Relaxed structures: CoNiCu

In CoNiCu, every Ni atom was replaced by Ru, Ag or Pt. Each began in the structure of CoNiCu, and the atoms and the lattice relaxed within its symmetry.

CoRuCu (P3m1), spin-polarized, relaxed in PBEsol (VASP):
{"group": "P3m1", "cell": {"a": 2.579, "c": 6.21}, "sites": [["Co", "1b", "1/3", "2/3", 0.3302], ["Cu", "1c", "2/3", "1/3", 0.6577], ["Ru", "1a", 0, 0, 0.0121]]}

CoPtCu (P3m1), held on the lattice of CoNiCu, spin-polarized, relaxed in PBEsol (VASP):
{"group": "P3m1", "cell": {"a": 2.462, "c": 6.1}, "sites": [["Co", "1b", "1/3", "2/3", 0.3438], ["Cu", "1c", "2/3", "1/3", 0.6531], ["Pt", "1a", 0, 0, 0.0031]]}
